Computed properties of NiC2N2Se2 (C2/m)

This crystal was modelled from NiC2N2S2 (C2/m) by replacing S by Se.

VASP relaxed the cell in r2SCAN+rVV10, with PBE PAW potentials (C, N, Ni, Se), a 520 eV cutoff, Gaussian smearing of 0.02 eV. That geometry also served for the hybrid HSE06 (VASP) and PBEsol+SOC (VASP). A copy was also relaxed with rev-vdW-DF2 (VASP).

Computing times, on virtual CPUs of a shared Intel Xeon server
Method | k-points | One run
r2SCAN+rVV10 (VASP) | 7×7×4 | not given
rev-vdW-DF2 (VASP) | 7×7×4 | not given
PBEsol+SOC (VASP) | 7×7×4 | not given
mBJ (VASP) | 7×7×4 | not given
HSE06 (VASP) | 4×4×2 | not given
HSEsol (VASP) | 4×4×2 | not given
PBEsol+DMFT (w2dynamics) | 10×10×6 | 9.9 min on 8 CPUs
One run is the wall time to compute the 7-atom cell from scratch, at fixed geometry with those k-points, plus any analysis of its bands, orbitals and charges, which differs between methods. DMFT's k-points and times are for primitive cells, which can have fewer atoms, and one run covers its bands and all the iterations of its loop.

The formation energy's elemental references include diamond-cubic C. The spins were started parallel, and another order may lie lower.

Property | r2SCAN+rVV10 | HSE06 | rev-vdW-DF2 | PBEsol+SOC
Band gap (eV) | 0.92 | 2.23 | 0.10 | 0.11
Formation energy (eV/atom) | 0.187 | n/a | 0.307 | n/a
Spin moment per atom (μB) | 0.29 | 0.29 | 0.29 | 0.28
Volume per atom (Å³) | 17.21 | n/a | 17.25 | n/a
Bulk modulus (GPa) | 27 | n/a | 26 | n/a
Shear modulus (GPa) | 14 | n/a | 13 | n/a

In r2SCAN+rVV10 the valence edge is mainly Se p and Ni d; the conduction edge is mainly Ni d. BEEF-vdW in the program VASP disagrees on the volume per atom, giving 19.39 Å³. Dynamical mean-field theory (PBEsol+DMFT in w2dynamics; U = 8.9 eV and J = 0.93 eV on Ni d; a static U of 6 eV on N p and 3 eV on Se p) describes the paramagnet at 600 K. Such results depend on U and J, and a gap is typically 0.6 eV off. The paramagnet is an insulator, whose states are 38% Ni d just below the gap and 72% just above. It has a gap of about 2.4 eV and unscreened d moments of up to 1.7 μB.

In r2SCAN+rVV10 it is unstable against its elements.

The crystal is monoclinic (C2/m). Its primitive cell in fractional coordinates:
a, b, c = 5.645, 5.645, 6.138 Å; α, β, γ = 100.65°, 100.65°, 38.92°
C 0.2405 0.2405 0.7906
C 0.7595 0.7595 0.2094
N 0.1412 0.1412 0.8447
N 0.8588 0.8588 0.1553
Se 0.3975 0.3975 0.7238
Se 0.6025 0.6025 0.2762
Ni 0 0 0